Computed properties of PbGeI6 (P312)

The starting structure is that of BiI3 (P-31m), with Bi replaced by equal parts of Pb and Ge in one ordered arrangement.

We optimised the atoms and lattice with plane-wave PBE+D3(BJ) in VASP, keeping the symmetry.

Computing times, on virtual CPUs of a shared server
Method | k-points | One run
PBE+D3(BJ) (VASP) | 6×6×6 | 5.2 min on 1 CPU
One run is the wall time to compute the 8-atom cell from scratch, at fixed geometry with those k-points, plus any analysis of its bands, orbitals and charges, which differs between methods.

A machine-learned potential finds that this structure, once disturbed, distorts and gains at least 34 meV per atom. The density of states is a broadened average over interpolated bands, and can be 20% or more from the value at the Fermi level itself. The formation energy's elemental references include the I2 molecule.

Property | PBE+D3(BJ)
Formation energy (eV/atom) | −0.588
Volume per atom (Å³) | 38.28
Density of states at E_F (states/eV per atom) | 0.78

It has no band gap in PBE+D3(BJ), and the states at the Fermi level are mainly I p.

The crystal is trigonal (P312). Its primitive cell in extended XYZ format, in Å:
8
Lattice="7.2038 0 0 -3.6019 6.2387 0 0 0 6.8148" pbc="T T T"
Ge 3.602 2.08 0
I 2.35 3.965 5.07
I 2.595 0.052 5.07
I 1.343 2.221 1.745
I 5.861 2.221 5.07
I 4.854 3.965 1.745
I 4.609 0.052 1.745
Pb 0 0 0